Relaxed structures: PbZn4Se5

In PbZn4Se5, every Se atom was replaced by S or Te. Each began in the structure of PbZn4Se5, and the atoms and the lattice relaxed within its symmetry.

PbZn4Se5 (R3m), unstable to distortion according to a learned potential, relaxed in r2SCAN+rVV10+SOC:
{"group": "R3m", "cell": {"a": 4.024, "c": 53.331}, "sites": [["Pb", "3a", 0, 0, 0.9986], ["Se", "3a", 0, 0, 0.1502], ["Se", "3a", 0, 0, 0.3624], ["Se", "3a", 0, 0, 0.5442], ["Se", "3a", 0, 0, 0.7561], ["Se", "3a", 0, 0, 0.9389], ["Zn", "3a", 0, 0, 0.1969], ["Zn", "3a", 0, 0, 0.409], ["Zn", "3a", 0, 0, 0.5907], ["Zn", "3a", 0, 0, 0.8028]]}

PbZn4Te5 (R3m), unstable to distortion according to a learned potential, relaxed in r2SCAN+rVV10+SOC:
{"group": "R3m", "cell": {"a": 4.329, "c": 57.357}, "sites": [["Pb", "3a", 0, 0, 0.9986], ["Te", "3a", 0, 0, 0.1503], ["Te", "3a", 0, 0, 0.3618], ["Te", "3a", 0, 0, 0.5447], ["Te", "3a", 0, 0, 0.7559], ["Te", "3a", 0, 0, 0.9396], ["Zn", "3a", 0, 0, 0.1969], ["Zn", "3a", 0, 0, 0.4085], ["Zn", "3a", 0, 0, 0.5912], ["Zn", "3a", 0, 0, 0.8025]]}

PbZn4S5 (R3m), held on the lattice of PbZn4Se5, relaxed in PBEsol:
{"group": "R3m", "cell": {"a": 4.023, "c": 53.143}, "sites": [["Pb", "3a", 0, 0, 0.9983], ["S", "3a", 0, 0, 0.0638], ["S", "3a", 0, 0, 0.2436], ["S", "3a", 0, 0, 0.4574], ["S", "3a", 0, 0, 0.6365], ["S", "3a", 0, 0, 0.8504], ["Zn", "3a", 0, 0, 0.1966], ["Zn", "3a", 0, 0, 0.4105], ["Zn", "3a", 0, 0, 0.5894], ["Zn", "3a", 0, 0, 0.8035]]}
